Relaxed structures: Cu7GaAl4

Films of Cu7GaAl4 with (001) faces were cut to different thicknesses. Each has the bulk's composition, and bare surfaces. Indices refer to the conventional cell of the ordered crystal (P-1). The in-plane lattice was held at the bulk's, and all atoms relaxed.

The (001) surface of Cu7GaAl4 (P-1), 6.3 Å film, relaxed in r2SCAN:
12
Lattice="4.6446 -0.0005 0 -0.0233 5.1818 0 0 0 17.2658" pbc="T T F"
Al 2.309 1.487 6.383
Al 4.623 0.011 6.467
Cu 4.621 2.655 6.513
Cu 2.295 4.044 6.537
Cu 1.445 0.166 8.633
Cu 3.734 1.434 8.602
Ga 1.433 2.757 8.633
Cu 3.778 4.079 8.663
Cu 0.572 1.47 10.729
Al 2.912 0.32 10.799
Cu 2.89 2.859 10.753
Al 0.558 4.027 10.883

The (001) surface of Cu7GaAl4 (P-1), 6.3 Å film, relaxed in PBEsol:
12
Lattice="4.6375 0 0 -0.0227 5.1717 0 0 0 17.2658" pbc="T T F"
Al 2.308 1.489 6.377
Al 4.616 0.003 6.475
Cu 4.612 2.647 6.525
Cu 2.288 4.036 6.545
Cu 1.443 0.166 8.633
Cu 3.73 1.432 8.603
Ga 1.432 2.752 8.633
Cu 3.771 4.071 8.663
Cu 0.575 1.467 10.72
Cu 2.888 2.856 10.74
Al 2.908 0.329 10.791
Al 0.556 4.014 10.888

The (001) surface of Cu7GaAl4 (P-1), 12.6 Å film, relaxed in r2SCAN:
24
Lattice="4.6446 -0.0005 0 -0.0233 5.1818 0 0 0 23.59" pbc="T T F"
Al 2.291 1.483 6.344
Al 4.588 0.02 6.444
Cu 4.586 2.659 6.498
Cu 2.242 4.054 6.518
Cu 1.405 0.158 8.621
Cu 3.751 1.447 8.602
Ga 1.45 2.723 8.571
Cu 3.744 4.054 8.613
Al 2.928 0.262 10.628
Cu 2.903 2.831 10.745
Al 0.537 3.979 10.736
Cu 0.626 1.422 10.765
Cu 1.409 2.849 12.845
Cu 3.686 4.258 12.825
Al 3.775 1.701 12.854
Al 1.407 0.236 12.962
Cu 2.93 0.34 14.969
Cu 0.568 1.626 14.977
Ga 2.862 2.957 15.019
Cu 0.561 4.233 14.988
Al 4.392 0.478 17.146
Cu 2.07 1.626 17.072
Cu 4.37 3.021 17.092
Al 2.021 4.197 17.246

The (001) surface of Cu7GaAl4 (P-1), 12.6 Å film, relaxed in PBEsol:
24
Lattice="4.6375 0 0 -0.0227 5.1717 0 0 0 23.59" pbc="T T F"
Al 2.293 1.489 6.34
Al 4.583 0.012 6.456
Cu 4.582 2.652 6.513
Cu 2.239 4.048 6.529
Cu 1.402 0.157 8.625
Cu 3.753 1.447 8.609
Ga 1.452 2.717 8.573
Cu 3.734 4.046 8.617
Al 2.925 0.266 10.622
Cu 2.898 2.827 10.747
Al 0.533 3.964 10.737
Cu 0.631 1.416 10.768
Cu 1.409 2.843 12.843
Cu 3.675 4.253 12.822
Al 3.773 1.705 12.853
Al 1.404 0.231 12.968
Cu 2.927 0.34 14.965
Cu 0.572 1.624 14.973
Ga 2.854 2.953 15.017
Cu 0.553 4.222 14.981
Al 4.383 0.486 17.134
Cu 2.067 1.621 17.061
Cu 4.362 3.017 17.077
Al 2.013 4.18 17.25

The (001) surface of Cu7GaAl4 (P-1), 19.0 Å film, relaxed in r2SCAN:
36
Lattice="4.6446 -0.0005 0 -0.0233 5.1818 0 0 0 29.9142" pbc="T T F"
Al 2.287 1.492 6.328
Al 4.58 0.028 6.439
Cu 4.581 2.665 6.479
Cu 2.236 4.059 6.502
Cu 1.403 0.16 8.607
Cu 3.749 1.45 8.592
Ga 1.447 2.726 8.558
Cu 3.739 4.056 8.599
Al 2.925 0.257 10.614
Cu 0.625 1.418 10.749
Cu 2.901 2.829 10.731
Al 0.532 3.972 10.72
Al 3.777 1.692 12.817
Cu 1.405 2.845 12.832
Cu 3.676 4.256 12.812
Al 1.396 0.232 12.93
Cu 2.89 0.332 14.957
Cu 0.58 1.635 14.961
Ga 2.879 2.923 14.957
Cu 0.532 4.211 14.953
Al 4.384 0.432 16.984
Cu 2.081 1.59 17.102
Cu 4.352 3.001 17.082
Al 1.98 4.154 17.097
Al 0.581 1.875 19.194
Cu 2.856 3.017 19.183
Cu 0.487 4.429 19.165
Al 2.855 0.407 19.301
Cu 4.377 0.505 21.308
Cu 2.018 1.79 21.315
Cu 2.008 4.396 21.322
Ga 4.31 3.12 21.356
Cu 3.521 1.787 23.412
Cu 1.176 3.181 23.435
Al 1.2 0.637 23.476
Al 3.471 4.354 23.586

The (001) surface of Cu7GaAl4 (P-1), 19.0 Å film, relaxed in PBEsol:
36
Lattice="4.6375 0 0 -0.0227 5.1717 0 0 0 29.9142" pbc="T T F"
Al 2.288 1.493 6.332
Al 4.575 0.017 6.455
Cu 4.577 2.656 6.503
Cu 2.233 4.049 6.519
Cu 1.399 0.157 8.616
Cu 3.75 1.449 8.606
Ga 1.449 2.718 8.567
Cu 3.728 4.046 8.61
Al 2.92 0.261 10.613
Cu 2.895 2.824 10.739
Al 0.528 3.957 10.726
Cu 0.63 1.411 10.758
Al 3.775 1.694 12.821
Cu 1.404 2.838 12.836
Cu 3.664 4.252 12.814
Al 1.393 0.227 12.941
Cu 2.886 0.332 14.957
Cu 0.588 1.635 14.963
Ga 2.874 2.918 14.957
Cu 0.524 4.201 14.951
Al 4.379 0.436 16.974
Cu 2.085 1.584 17.1
Cu 4.345 2.997 17.078
Al 1.974 4.141 17.093
Al 0.584 1.878 19.188
Cu 2.854 3.011 19.175
Cu 0.481 4.424 19.156
Al 2.851 0.403 19.302
Cu 4.373 0.506 21.298
Cu 2.021 1.789 21.304
Ga 4.3 3.118 21.347
Cu 1.999 4.386 21.309
Cu 3.516 1.786 23.395
Cu 1.172 3.179 23.412
Al 1.197 0.647 23.459
Al 3.461 4.342 23.582
